Relaxed structures: SnSe

In SnSe, a fraction x of the Sn atoms was replaced by Pb. Every composition used one cell of 16 atoms with 8 of these sites, and the atoms and the lattice relaxed.

SnSe (Pnma), relaxed in rev-vdW-DF2 (VASP):
{"group": "Pnma", "cell": {"a": 11.662, "b": 4.205, "c": 4.431}, "sites": [["Se", "4c", 0.1435, 0.75, 0.5241], ["Sn", "4c", 0.1202, 0.25, 0.0986]]}

Sn5Pb3Se8 (Cm), relaxed in rev-vdW-DF2 (VASP):
{"group": "Cm", "cell": {"a": 8.826, "b": 8.548, "c": 12.585, "beta": 110.32}, "sites": [["Pb", "2a", 0.3291, 0, 0.4961], ["Pb", "2a", 0.4195, 0, 0.0012], ["Pb", "2a", 0.4196, 0.5, 0.9995], ["Se", "2a", 0.0103, 0, 0.2443], ["Se", "2a", 0.0115, 0.5, 0.2462], ["Se", "2a", 0.4822, 0, 0.7429], ["Se", "2a", 0.483, 0.5, 0.7397], ["Se", "4b", 0.1212, 0.2561, 0.5268], ["Se", "4b", 0.1615, 0.2505, 0.0288], ["Sn", "2a", 0.3243, 0.5, 0.5034], ["Sn", "4b", 0.2011, 0.2515, 0.7568], ["Sn", "4b", 0.3057, 0.2537, 0.2596]]}

SnPbSe2 (Pmc21), relaxed in rev-vdW-DF2 (VASP):
{"group": "Pmc2_1", "cell": {"a": 4.293, "b": 4.406, "c": 11.846}, "sites": [["Pb", "2b", 0.5, 0.1596, 0.001], ["Se", "2a", 0, 0.2955, 0.4716], ["Se", "2b", 0.5, 0.2226, 0.7552], ["Sn", "2a", 0, 0.3552, 0.2428]]}

SnPb3Se4 (Cm), relaxed in rev-vdW-DF2 (VASP):
{"group": "Cm", "cell": {"a": 8.692, "b": 8.697, "c": 12.991, "beta": 109.54}, "sites": [["Pb", "2a", 0.0036, 0.5, 0.0059], ["Pb", "2a", 0.2532, 0.5, 0.5092], ["Pb", "4b", 0.1285, 0.25, 0.7574], ["Pb", "4b", 0.3785, 0.2499, 0.2574], ["Se", "2a", 0.1285, 0, 0.2567], ["Se", "2a", 0.1288, 0.5, 0.2572], ["Se", "2a", 0.3762, 0, 0.751], ["Se", "2a", 0.3812, 0.5, 0.7631], ["Se", "4b", 0.0081, 0.2446, 0.5073], ["Se", "4b", 0.2505, 0.2456, 0.0073], ["Sn", "2a", 0.0117, 0, 0.0092], ["Sn", "2a", 0.2443, 0, 0.5061]]}

PbSe (Immm), relaxed in rev-vdW-DF2 (VASP):
{"group": "Immm", "cell": {"a": 4.369, "b": 4.37, "c": 6.158}, "sites": [["Pb", "2a", 0, 0, 0], ["Se", "2c", 0, 0, 0.5]]}
